RhPdAs (F-43m)

This crystal was derived from RhNiAs (F-43m) by replacing Ni by Pd.

How was it computed?
The geometry is from PBEsol (our DFT code, 420 eV cutoff) under symmetry constraints.

Computing times, on virtual CPUs of a shared AMD EPYC server
Method | k-points | One run
PBEsol (our DFT code) | 12×12×12 | 22 s on 1 CPU
r2SCAN (our DFT code) | 12×12×12 | 31 s on 1 CPU
HSE06 (our DFT code) | 10×10×10 | 39 s on 4 CPUs
HSEsol+SOC (our DFT code) | 10×10×10 | 65 s on 16 CPUs
RPA@r2SCAN (VASP) | n/a | not given
One run is the wall time to compute the 3-atom cell from scratch, at fixed geometry with those k-points, plus any analysis of its bands, orbitals and charges, which differs between methods. The RPA's time for a cell covers about twenty starts of its program, on the primitive cell and several k-meshes, which count as one run.

The plasma energy is the unscreened one, from the bands' slopes on the Fermi surface, which was sampled on a fine grid of its own, and not on the k-mesh. It is not the plasmon's energy, which is shifted by transitions between bands. Among metals that have been measured, Drude fits to optical data mostly come within 10% of such values for simple and noble metals. They are up to about 40% lower for transition metals and their compounds, and lower still for strongly correlated ones. The product ρλ of resistivity and mean free path follows from the Fermi surface alone, which was sampled on a fine grid of its own, and not on the k-mesh. It assumes one mean free path λ for all electrons, and gives neither ρ nor λ by itself. The smaller it is, the less resistivity a thin film's or wire's surfaces add. As a guide to real films it is rough: among metals that have been measured, fits to resistivity against thickness match it for some, and are larger for most, at times tenfold.

Where are the atoms?
The crystal is cubic (F-43m). Its primitive cell in POSCAR format:
RhPdAs
1.0
0 2.8679 2.8679
2.8679 0 2.8679
2.8679 2.8679 0
Pd As Rh
1 1 1
Direct
0 0 0
0.75 0.75 0.75
0.5 0.5 0.5

What does the calculation predict?
Property | PBEsol
Formation energy (eV/atom) | −0.379
Volume per atom (Å³) | 15.72
Drude plasma energy (mean over directions), in eV | 4.99
Resistivity times mean free path, ρλ (mean over directions), in 10⁻¹⁶ Ω m² | 12.1
Bulk modulus (GPa) | 188

It has no band gap in PBEsol, and the states at the Fermi level are mainly Rh d, As p and Pd d. It has none in HSE06 or HSEsol+SOC either.

What is known of its stability?
At 0 K, AM05 in the program VASP finds no imaginary vibration at the zone centre. The RPA's numerical error is about 5 meV per atom in a crystal with a clear gap and 15 in one without, or at times three times that, so it doesn't resolve smaller differences. In RPA@r2SCAN (VASP), at the PBEsol geometry and so with some strain energy, this crystal's formation energy from the elements is −0.358 eV/atom.